TiCrO4 (Pmn21)

This crystal was modelled from TiMnO4 (Pmn21; itself made from MnO2 by substitution) by replacing Mn by Cr.

Method
We optimised the atoms and lattice with plane-wave PBEsol, keeping the symmetry. For comparison we relaxed it with the machine-learned potential CHGNet 0.3.0.

Computing times, on virtual CPUs of a shared Intel Xeon (Granite Rapids) server
Method | k-points | One run
PBEsol | 12×4×7 | 2.6 min on 4 CPUs
r2SCAN | 12×4×7 | 3.9 min on 2 CPUs
HSE06 | 7×2×4 | 8.1 min on 2 CPUs
CHGNet 0.3.0 | n/a | under 1 s on 1 CPU
One run is the wall time to compute the 12-atom cell from scratch, at fixed geometry with those k-points, plus any analysis of its bands, orbitals and charges, which differs between methods.

PBEsol often misses the gap of magnetic compounds like this one. The density of states is a broadened average over interpolated bands, and can be 20% or more from the value at the Fermi level itself. Bulk TiCrO4 was computed with parallel spins. At its relaxed geometry under PBEsol, the lower of two antiparallel starts ends about 170 meV per magnetic atom higher, and no other order was tried.

Structure
{"space_group": "Pmn21 (No. 31)", "abc_angstrom": [2.91, 9.23, 4.777], "angles": [90, 90, 90], "sites": [["O", "2a", 0, 0.0211, 0.1506], ["O", "2a", 0, 0.5186, 0.3522], ["O", "2a", 0, 0.2285, 0.7935], ["O", "2a", 0, 0.7112, 0.7048], ["Ti", "2a", 0, 0.8816, 0.4444], ["Cr", "2a", 0, 0.3936, 0.0545]]}

Stability
At 0 K, CHGNet 0.3.0 finds it unstable, with imaginary vibration at the zone centre (down to 258i cm⁻¹).

Properties
Property | Method and value
Formation energy (eV/atom) | PBEsol gives −2.481
Spin moment per atom (μB) | PBEsol gives 0.33
Volume per atom (Å³) | PBEsol gives 10.69, CHGNet 0.3.0 gives 11.37
Density of states within 0.4 eV of E_F (states/eV per atom) | PBEsol gives 0.19

It has no band gap in PBEsol, and the states at the Fermi level are mainly Cr d and O p.